Relaxed structures: Ni2In3

In Ni2In3, one In atom in 18 (6-fold site) was replaced by Ga, Cd or Sn. All runs used one cell of 30 atoms, in which the atoms and the lattice relaxed.

Ga substituting for In (6-fold site) in Ni2In3 (P-3m1), 1 in 18, relaxed in PBE:
{"group": "P-31m", "cell": {"a": 7.619, "c": 10.765}, "sites": [["Ga", "1a", 0, 0, 0], ["In", "1b", 0, 0, 0.5], ["In", "2c", "1/3", "2/3", 0], ["In", "2d", "1/3", "2/3", 0.5], ["In", "6k", 0, 0.3321, 0.1769], ["In", "6k", 0, 0.3345, 0.6779], ["Ni", "6k", 0, 0.3178, 0.932], ["Ni", "6k", 0, 0.3329, 0.4291]]}

Cd substituting for In (6-fold site) in Ni2In3 (P-3m1), 1 in 18, relaxed in PBE:
{"group": "P-31m", "cell": {"a": 7.698, "c": 10.676}, "sites": [["Cd", "1a", 0, 0, 0], ["In", "1b", 0, 0, 0.5], ["In", "2c", "1/3", "2/3", 0], ["In", "2d", "1/3", "2/3", 0.5], ["In", "6k", 0, 0.3273, 0.1757], ["In", "6k", 0, 0.3367, 0.6776], ["Ni", "6k", 0, 0.3325, 0.4296], ["Ni", "6k", 0, 0.3378, 0.9287]]}

Sn substituting for In (6-fold site) in Ni2In3 (P-3m1), 1 in 18, relaxed in PBE:
{"group": "P-31m", "cell": {"a": 7.667, "c": 10.764}, "sites": [["In", "1b", 0, 0, 0.5], ["In", "2c", "1/3", "2/3", 0], ["In", "2d", "1/3", "2/3", 0.5], ["In", "6k", 0, 0.3305, 0.6766], ["In", "6k", 0, 0.3378, 0.1785], ["Ni", "6k", 0, 0.3283, 0.93], ["Ni", "6k", 0, 0.3342, 0.4293], ["Sn", "1a", 0, 0, 0]]}
